Crystal record: Ca3Hf2PbO9 (P-3m1)

Ca3Hf2PbO9 was built from Ba3Hf2PbO9 (P-3m1) by replacing Ba by Ca.

We optimised the atoms and lattice with plane-wave r2SCAN in our DFT code, keeping the symmetry. For comparison we relaxed it with the hybrid HSE06 (VASP) and PBEsol (our DFT code).

Computing times, on virtual CPUs of a shared AMD EPYC server
Method | k-points | One run
r2SCAN (our DFT code) | 5×5×4 | 73 s on 1 CPU
PBEsol (our DFT code) | 5×5×4 | 47 s on 1 CPU
r2SCAN+rVV10 (our DFT code) | 5×5×4 | 26 s on 1 CPU
TM (VASP) | 5×5×4 | not given
PBEsol0 (our DFT code) | 3×3×2 | 57 s on 1 CPU
HSE06 (VASP) | 3×3×2 | not given
One run is the wall time to compute the 15-atom cell from scratch, at fixed geometry with those k-points, plus any analysis of its bands, orbitals and charges, which differs between methods. Semilocal runs correct the energies, forces and stresses of PBEsol0 (our DFT code) and HSE06 (VASP) for a coarse k-mesh, and a single run's time leaves them out.

A machine-learned potential finds that this structure, once disturbed, distorts and gains at least 131 meV per atom. Spin-orbit coupling is left out of the properties listed below, though the crystal holds Pb. The HSE06 k-mesh is coarse, which can put its gap about 0.05 eV off.

Property | r2SCAN | HSE06 | PBEsol
Band gap (eV) | 3.49 | 4.57 | 2.77
Formation energy (eV/atom) | −2.882 | −2.780 | −2.690
Volume per atom (Å³) | 14.08 | 13.92 | 14.05
Harmonic-mean electron mass (m_e) | 0.487 | n/a | 0.444
Harmonic-mean hole mass (m_e) | 1.41 | n/a | 1.40

In r2SCAN the gap is indirect; the valence edge is mainly O p.

At 0 K, r2SCAN finds it unstable, with imaginary vibration at the zone centre (down to 214i cm⁻¹).

The crystal is trigonal (P-3m1). Its primitive cell in fractional coordinates:
a, b, c = 5.777, 5.777, 7.308 Å; α, β, γ = 90°, 90°, 120°
O 0.5 0 0
O 0 0.5 0
O 0.5 0.5 0
O 0.1618 0.8382 0.6855
O 0.8382 0.1618 0.3145
O 0.1618 0.3235 0.6855
O 0.8382 0.6765 0.3145
O 0.6765 0.8382 0.6855
O 0.3235 0.1618 0.3145
Ca 0 0 0
Ca 0.3333 0.6667 0.2588
Ca 0.6667 0.3333 0.7412
Hf 0.3333 0.6667 0.8231
Hf 0.6667 0.3333 0.1769
Pb 0 0 0.5